V5CuC2 (Immm)

This crystal was modelled from V5AuC2 (Immm) by replacing Au by Cu.

Structure relaxed by r2SCAN in a DFT program. Relaxed separately: the hybrid HSE06, PBEsol and the machine-learned potential PET-MAD-S 1.6.

Computing times, on virtual CPUs of a shared AMD EPYC server
Method | k-points | One run
r2SCAN | 11×11×11 | 1.8 min on 1 CPU
PBEsol | 11×11×11 | 77 s on 1 CPU
r2SCAN+SOC | 11×11×11 | 2.8 min on 2 CPUs
HSE06 | 9×9×9 | 54 s on 8 CPUs
PET-MAD-S 1.6 | n/a | under 1 s on 1 CPU
One run is the wall time to compute the 8-atom cell from scratch, at fixed geometry with those k-points, plus any analysis of its bands, orbitals and charges, which differs between methods.

The formation energy's elemental references include diamond-cubic C. HSE06 tends to make a metal's bands too wide and its moments too large, so a GGA is often nearer to measurement. The density of states is a broadened average over interpolated bands, and can be 20% or more from the value at the Fermi level itself.

Property | r2SCAN | HSE06 | PBEsol | PET-MAD-S 1.6
Formation energy (eV/atom) | −0.360 | −0.399 | −0.320 | −0.365
Volume per atom (Å³) | 11.10 | 10.98 | 10.89 | 11.05
Bulk modulus (GPa) | n/a | n/a | n/a | 205
Density of states at E_F (states/eV per atom) | 0.61 | 0.34 | 0.76 | n/a
Highest phonon at Γ (cm⁻¹) | n/a | n/a | 673 | 659

It has no band gap in r2SCAN, and the states at the Fermi level are mainly V d. It has none in HSE06 either.

At 0 K, PBEsol finds no imaginary vibration at the zone centre.

{"space_group": "Immm (No. 71)", "abc_angstrom": [3.089, 5.301, 10.851], "angles": [90, 90, 90], "sites": [["C", "4i", 0, 0, 0.1938], ["V", "2a", 0, 0, 0], ["V", "8l", 0, 0.2528, 0.3478], ["Cu", "2d", 0, 0.5, 0]]}